Crystal record: Ni2Cu3AlIn4 (Cm)

This crystal was modelled from Ni2Cu3Al5 (Cm; itself made from AlCu by substitution) by replacing 80% of the Al by In in an ordered pattern.

r2SCAN: meta-GGA DFT (our DFT code), gave the structure
HSE06: hybrid DFT (our DFT code), at the r2SCAN geometry
MACE-MPA-0: machine-learned potential, relaxed for itself
HISS: hybrid DFT (our DFT code), at the r2SCAN geometry

Computing times, on virtual CPUs of a shared AMD EPYC server
Method | k-points | One run
r2SCAN (our DFT code) | 9×9×9 | 4.8 min on 2 CPUs
r2SCAN (GPAW) | 9×9×9 | not given
r2SCAN (our DFT code, second run) | 9×9×9 | 1.8 min on 2 CPUs
HISS (our DFT code) | 9×9×9 | 2.2 min on 16 CPUs
HSE06 (our DFT code) | 9×9×9 | 1.9 min on 16 CPUs
MACE-MPA-0 | n/a | under 1 s on 1 CPU
One run is the wall time to compute the 10-atom cell from scratch, at fixed geometry with those k-points, plus any analysis of its bands, orbitals and charges, which differs between methods.

The properties listed below are for a state with no moment on Ni. HSE06 tends to make a metal's bands too wide and its moments too large, so a GGA is often nearer to measurement. HISS tends to make a metal's bands too wide and its moments too large, so a GGA is often nearer to measurement. HISS is a doubly range-separated hybrid on PBE, with exact exchange only at middle range. The density of states is a broadened average over interpolated bands, and can be 20% or more from the value at the Fermi level itself.

Property | Method and value
Formation energy (eV/atom) | r2SCAN gives −0.151, MACE-MPA-0 gives −0.115
Volume per atom (Å³) | r2SCAN gives 15.91, MACE-MPA-0 gives 16.40
Bulk modulus (GPa) | MACE-MPA-0 gives 93
Density of states within 0.4 eV of E_F (states/eV per atom) | r2SCAN gives 0.31, HSE06 gives 0.25, HISS gives 0.23

It has no band gap in r2SCAN. It has none in HISS or HSE06 either.

At 0 K, MACE-MPA-0 finds no imaginary vibration in a supercell of 80 atoms. Its r2SCAN energy of mixing from Ni2Cu3Al5 and Ni2Cu3In5 in the Cm structure is +8 meV/atom.

Monoclinic, Cm (No. 8), with a = 12.547 Å, b = 4.232 Å, c = 7.253 Å, β = 124.3°
Al 2a (0.4984, 0, 0.507)
In 2a (0.1446, 0, 0.850), 2a (0.8508, 0, 0.147), 2a (0.3825, 0, 0.757), 2a (0.6220, 0, 0.244)
Ni 2a (0.9993, 0, 0.002), 2a (0.8946, 0, 0.544)
Cu 2a (0.2618, 0, 0.290), 2a (0.7379, 0, 0.707), 2a (0.1081, 0, 0.452)